Relaxed structures: Ti4O5

In Ti4O5, one Ti atom in 16 was replaced by Nb, W or Pb. All runs used one cell of 36 atoms, in which the atoms and the lattice relaxed.

Nb substituting for Ti in Ti4O5 (I4/m), 1 in 16, relaxed in r2SCAN:
36
Lattice="-6.5468 -0.0374 4.1076 0.0377 6.7798 -4.1076 -0.0377 -6.7798 -4.1076" pbc="T T T"
O -2.016 -0.589 -6.161
O -0.659 2.168 -6.171
Ti -0.541 -4.854 -4.108
O -1.28 -2.801 -4.108
O -3.966 -1.25 -4.108
Ti -1.833 -0.789 -4.108
Nb -4.698 0.833 -4.108
O -2.56 1.221 -4.108
Ti -0.622 1.942 -4.108
O -1.33 3.886 -4.108
Ti -2.718 -5.322 -2.061
O -3.283 -3.406 -2.095
Ti -1.421 -2.602 -2.053
O -5.886 -2.207 -2.054
O -2.016 -0.589 -2.054
Ti -5.098 2.557 -2.074
Ti -1.383 4.178 -2.055
Ti -3.853 5.258 -2.06
Ti -5.136 -4.222 -2.034
Ti -3.891 -1.522 -2.048
O -4.563 0.506 -2.011
Ti -2.681 1.458 -2.047
O -0.659 2.168 -2.044
O -3.245 3.374 -2.012
O -5.273 -3.842 0
Ti -5.965 -1.892 0
O -3.941 -1.247 0
Ti -1.845 -0.865 0
O -6.542 0.016 0
O -0.029 -0.026 0
Ti -4.651 0.766 0
O -2.559 1.194 0
O -5.261 2.752 0
Ti -5.988 4.777 0
O -4.563 0.506 2.011
O -5.886 -2.207 2.054

Nb substituting for Ti in Ti4O5 (I4/m), 1 in 16, relaxed in PBEsol:
36
Lattice="-6.5096 -0.0147 4.1079 0.0147 6.6596 -4.1079 -0.0147 -6.6596 -4.1079" pbc="T T T"
O -1.969 -0.57 -6.161
O -0.663 2.108 -6.167
Ti -0.561 -4.757 -4.108
O -1.299 -2.771 -4.108
O -3.914 -1.254 -4.108
Ti -1.836 -0.773 -4.108
O -0.005 0.041 -4.108
Nb -4.653 0.797 -4.108
O -2.536 1.237 -4.108
Ti -0.587 1.945 -4.108
O -1.317 3.878 -4.108
O -0.023 6.619 -4.108
Ti -2.669 -5.244 -2.054
O -3.259 -3.345 -2.065
Ti -1.41 -2.562 -2.059
O -1.969 -0.57 -2.055
Ti -2.654 1.416 -2.054
Ti -5.106 2.543 -2.067
Ti -3.851 5.196 -2.059
Ti -5.12 -4.117 -2.041
O -5.857 -2.123 -2.045
Ti -3.866 -1.464 -2.049
O -4.564 0.526 -2.009
O -0.663 2.108 -2.049
O -3.245 3.314 -2.043
Ti -1.395 4.098 -2.049
O -5.221 -3.796 0
Ti -5.927 -1.866 0
O -3.93 -1.223 0
Ti -1.88 -0.808 0
Ti -4.649 0.777 0
O -2.569 1.207 0
O -5.168 2.753 0
Ti -5.896 4.687 0
O -5.857 -2.123 2.045
O -4.564 0.526 2.009

W substituting for Ti in Ti4O5 (I4/m), 1 in 16, relaxed in r2SCAN:
36
Lattice="-6.7221 0.0441 4.117 -0.0441 6.549 -4.117 0.0441 -6.549 -4.117" pbc="T T T"
O -2.128 -0.623 -6.17
O -0.613 2.03 -6.174
Ti -0.827 -4.729 -4.117
O -1.196 -2.65 -4.117
O -3.786 -1.479 -4.117
Ti -1.843 -0.675 -4.117
W -4.724 0.45 -4.117
O -2.719 1.233 -4.117
Ti -0.733 1.864 -4.117
O -1.231 3.992 -4.117
Ti -2.567 -5.118 -2.1
Ti -5.252 -3.845 -2.067
Ti -1.456 -2.604 -2.06
O -6.138 -1.949 -2.068
Ti -4.115 -1.377 -2.093
O -2.128 -0.623 -2.064
O -0.613 2.03 -2.06
O -3.385 3.296 -2.135
Ti -1.5 3.945 -2.057
O -3.341 -3.253 -1.982
O -4.634 0.698 -2.037
Ti -2.611 1.431 -2.017
Ti -5.296 2.704 -2.05
Ti -4.159 5.172 -2.024
O -6.674 -6.488 0
O -5.458 -4.017 0
Ti -5.93 -1.886 0
O -3.993 -1.175 0
Ti -1.948 -0.484 0
O -6.711 0.018 0
Ti -4.866 0.741 0
O -2.916 1.414 0
O -5.503 2.717 0
Ti -5.911 4.779 0
O -4.634 0.698 2.037
O -6.138 -1.949 2.068

W substituting for Ti in Ti4O5 (I4/m), 1 in 16, relaxed in PBEsol:
36
Lattice="-6.6262 0.0262 4.1075 -0.0263 6.5068 -4.1075 0.0263 -6.5068 -4.1075" pbc="T T T"
O -2.073 -0.622 -6.159
O -0.598 1.987 -6.166
Ti -0.805 -4.669 -4.107
O -1.209 -2.616 -4.107
O -3.768 -1.508 -4.107
Ti -1.877 -0.65 -4.107
O -0.007 -0.024 -4.107
W -4.63 0.458 -4.107
O -2.682 1.296 -4.107
Ti -0.712 1.862 -4.107
O -1.214 3.957 -4.107
Ti -2.555 -5.091 -2.085
Ti -5.206 -3.837 -2.069
Ti -1.43 -2.602 -2.057
O -6.051 -1.931 -2.065
Ti -4.045 -1.368 -2.087
O -2.073 -0.622 -2.056
O -3.336 3.27 -2.118
Ti -1.457 3.904 -2.05
O -3.309 -3.236 -1.989
O -4.592 0.676 -2.033
Ti -2.582 1.416 -2.022
O -0.598 1.987 -2.049
Ti -5.232 2.669 -2.039
Ti -4.072 5.139 -2.02
O -6.591 -6.464 0
O -5.366 -4.005 0
Ti -5.856 -1.878 0
O -3.917 -1.216 0
Ti -1.929 -0.524 0
Ti -4.773 0.698 0
O -2.835 1.387 0
O -5.391 2.672 0
Ti -5.828 4.707 0
O -4.592 0.676 2.033
O -6.051 -1.931 2.065

W substituting for Ti in Ti4O5 (I4/m), 1 in 16, relaxed in HSE06:
36
Lattice="-6.6431 0.0378 4.0884 -0.0372 6.599 -4.0884 0.0372 -6.599 -4.0884" pbc="T T T"
O -2.086 -0.601 -6.131
O -0.643 2.112 -6.107
Ti -0.824 -4.786 -4.088
O -1.183 -2.708 -4.088
O -3.75 -1.552 -4.088
Ti -1.882 -0.76 -4.088
O -0.033 -0.14 -4.088
W -4.593 0.442 -4.088
O -2.591 1.19 -4.088
Ti -0.614 1.799 -4.088
O -1.226 4.066 -4.088
Ti -2.562 -5.214 -2.121
Ti -1.469 -2.552 -2.062
O -6.076 -1.959 -2.064
Ti -4.063 -1.394 -2.064
O -0.643 2.112 -2.07
Ti -5.225 2.772 -2.066
O -3.317 3.301 -2.125
Ti -5.188 -3.827 -2.022
O -3.28 -3.298 -1.963
O -2.086 -0.601 -2.045
O -4.615 0.7 -2.001
Ti -2.599 1.385 -1.967
Ti -1.506 4.047 -2.026
Ti -4.1 5.206 -2.025
O -6.569 -6.522 0
O -5.342 -4.12 0
Ti -5.779 -2.057 0
O -3.972 -1.148 0
Ti -1.926 -0.433 0
Ti -4.922 0.802 0
O -2.918 1.441 0
O -5.426 2.81 0
Ti -5.841 4.83 0
O -4.615 0.7 2.001
O -6.076 -1.959 2.064

Pb substituting for Ti in Ti4O5 (I4/m), 1 in 16, relaxed in r2SCAN:
36
Lattice="-6.904 0.0732 4.1286 -0.0741 6.663 -4.1286 0.0741 -6.663 -4.1286" pbc="T T T"
O -2.215 -0.687 -6.181
O -0.57 2.061 -6.189
Ti -0.833 -4.622 -4.129
O -1.214 -2.603 -4.129
O -3.858 -1.458 -4.129
Ti -1.984 -0.726 -4.129
O -0.09 0.041 -4.129
Pb -5.126 0.718 -4.129
O -2.636 1.248 -4.129
Ti -0.739 1.933 -4.129
O -1.27 3.976 -4.129
Ti -2.529 -5.155 -2.101
Ti -5.357 -3.75 -2.091
Ti -1.455 -2.706 -2.07
O -6.316 -1.909 -2.05
Ti -4.226 -1.457 -2.081
O -2.215 -0.687 -2.077
O -0.57 2.061 -2.068
O -3.476 3.337 -2.126
Ti -1.529 3.957 -2.059
O -3.402 -3.326 -2.003
Ti -2.603 1.508 -2.028
Ti -5.431 2.913 -2.038
Ti -4.3 5.206 -2.048
O -4.554 0.746 -1.853
O -5.744 -3.663 0
Ti -6.121 -1.704 0
O -4.101 -1.263 0
Ti -2.084 -0.772 0
O -0.399 -0.056 0
Ti -5.044 0.652 0
O -2.79 1.231 0
O -5.616 2.669 0
Ti -6.1 4.694 0
O -4.554 0.746 1.853
O -6.316 -1.909 2.05

Pb substituting for Ti in Ti4O5 (I4/m), 1 in 16, relaxed in PBEsol:
36
Lattice="-6.7911 0.0432 4.1287 -0.0444 6.618 -4.1287 0.0444 -6.618 -4.1287" pbc="T T T"
O -2.161 -0.673 -6.183
O -0.568 2.038 -6.199
Ti -0.823 -4.664 -4.129
O -1.23 -2.63 -4.129
O -3.831 -1.493 -4.129
Ti -1.947 -0.721 -4.129
O -0.071 0.045 -4.129
Pb -5.008 0.705 -4.129
O -2.584 1.256 -4.129
Ti -0.693 1.936 -4.129
O -1.29 3.957 -4.129
Ti -2.515 -5.16 -2.105
Ti -5.314 -3.782 -2.107
Ti -1.425 -2.655 -2.07
O -6.201 -1.904 -2.059
Ti -4.14 -1.47 -2.073
O -2.161 -0.673 -2.074
O -0.568 2.038 -2.059
O -3.398 3.295 -2.107
Ti -1.469 3.963 -2.059
Ti -4.184 5.148 -2.055
O -3.353 -3.323 -2.021
Ti -2.56 1.458 -2.024
Ti -5.358 2.836 -2.022
O -4.487 0.703 -1.859
O -5.643 -3.657 0
Ti -6.05 -1.742 0
O -4.062 -1.29 0
Ti -2.082 -0.696 0
O -0.333 -0.109 0
Ti -4.948 0.648 0
O -2.807 1.275 0
O -5.452 2.646 0
Ti -6.044 4.632 0
O -4.487 0.703 1.859
O -6.201 -1.904 2.059
